Relaxed structures: ZrTa2C3

Biaxial strain was applied to ZrTa2C3 in the (0001) plane. Positive strain is tensile. Indices refer to the conventional cell of the ordered crystal (P-3m1). On the cubic axes of the simpler crystal in which Zr and Ta aren't told apart, (0001) is of the type {111}. The atoms and the rest of the lattice relaxed, so that the only stress is the imposed one.

ZrTa2C3 (P-3m1), +1.2% biaxial strain in the (0001) plane, relaxed in r2SCAN (VASP):
{"group": "P-3m1", "cell": {"a": 3.251, "c": 15.623}, "sites": [["C", "1a", 0, 0, 0], ["C", "1b", 0, 0, 0.5], ["C", "2d", "1/3", "2/3", 0.1777], ["C", "2d", "1/3", "2/3", 0.6614], ["Ta", "2c", 0, 0, 0.2576], ["Ta", "2d", "1/3", "2/3", 0.418], ["Zr", "2d", "1/3", "2/3", 0.9124]]}

ZrTa2C3 (P-3m1), +1.2% biaxial strain in the (0001) plane, relaxed in PBEsol (Quantum ESPRESSO):
{"group": "P-3m1", "cell": {"a": 3.227, "c": 15.503}, "sites": [["C", "1a", 0, 0, 0], ["C", "1b", 0, 0, 0.5], ["C", "2d", "1/3", "2/3", 0.1773], ["C", "2d", "1/3", "2/3", 0.6616], ["Ta", "2c", 0, 0, 0.2574], ["Ta", "2d", "1/3", "2/3", 0.4182], ["Zr", "2d", "1/3", "2/3", 0.9124]]}

ZrTa2C3 (P-3m1), +2.4% biaxial strain in the (0001) plane, relaxed in r2SCAN (VASP):
{"group": "P-3m1", "cell": {"a": 3.29, "c": 15.508}, "sites": [["C", "1a", 0, 0, 0], ["C", "1b", 0, 0, 0.5], ["C", "2d", "1/3", "2/3", 0.1777], ["C", "2d", "1/3", "2/3", 0.6613], ["Ta", "2c", 0, 0, 0.258], ["Ta", "2d", "1/3", "2/3", 0.4178], ["Zr", "2d", "1/3", "2/3", 0.9121]]}

ZrTa2C3 (P-3m1), +2.4% biaxial strain in the (0001) plane, relaxed in PBEsol (Quantum ESPRESSO):
{"group": "P-3m1", "cell": {"a": 3.265, "c": 15.38}, "sites": [["C", "1a", 0, 0, 0], ["C", "1b", 0, 0, 0.5], ["C", "2d", "1/3", "2/3", 0.1773], ["C", "2d", "1/3", "2/3", 0.6615], ["Ta", "2c", 0, 0, 0.2577], ["Ta", "2d", "1/3", "2/3", 0.418], ["Zr", "2d", "1/3", "2/3", 0.9122]]}

ZrTa2C3 (P-3m1), +3.6% biaxial strain in the (0001) plane, relaxed in r2SCAN (VASP):
{"group": "P-3m1", "cell": {"a": 3.328, "c": 15.403}, "sites": [["C", "1a", 0, 0, 0], ["C", "1b", 0, 0, 0.5], ["C", "2d", "1/3", "2/3", 0.1777], ["C", "2d", "1/3", "2/3", 0.6612], ["Ta", "2c", 0, 0, 0.2583], ["Ta", "2d", "1/3", "2/3", 0.4177], ["Zr", "2d", "1/3", "2/3", 0.912]]}

ZrTa2C3 (P-3m1), +3.6% biaxial strain in the (0001) plane, relaxed in PBEsol (Quantum ESPRESSO):
{"group": "P-3m1", "cell": {"a": 3.304, "c": 15.268}, "sites": [["C", "1a", 0, 0, 0], ["C", "1b", 0, 0, 0.5], ["C", "2d", "1/3", "2/3", 0.1774], ["C", "2d", "1/3", "2/3", 0.6614], ["Ta", "2c", 0, 0, 0.258], ["Ta", "2d", "1/3", "2/3", 0.4181], ["Zr", "2d", "1/3", "2/3", 0.912]]}

ZrTa2C3 (P-3m1), +3.6% biaxial strain in the (0001) plane, other dimensions held, relaxed in r2SCAN (VASP):
{"group": "P-3m1", "cell": {"a": 3.328, "c": 15.745}, "sites": [["C", "1a", 0, 0, 0], ["C", "1b", 0, 0, 0.5], ["C", "2d", "1/3", "2/3", 0.1781], ["C", "2d", "1/3", "2/3", 0.661], ["Ta", "2c", 0, 0, 0.2583], ["Ta", "2d", "1/3", "2/3", 0.4177], ["Zr", "2d", "1/3", "2/3", 0.9121]]}

ZrTa2C3 (P-3m1), +3.6% biaxial strain in the (0001) plane, other dimensions held, relaxed in PBEsol (Quantum ESPRESSO):
{"group": "P-3m1", "cell": {"a": 3.304, "c": 15.634}, "sites": [["C", "1a", 0, 0, 0], ["C", "1b", 0, 0, 0.5], ["C", "2d", "1/3", "2/3", 0.1779], ["C", "2d", "1/3", "2/3", 0.6612], ["Ta", "2c", 0, 0, 0.2581], ["Ta", "2d", "1/3", "2/3", 0.418], ["Zr", "2d", "1/3", "2/3", 0.9121]]}
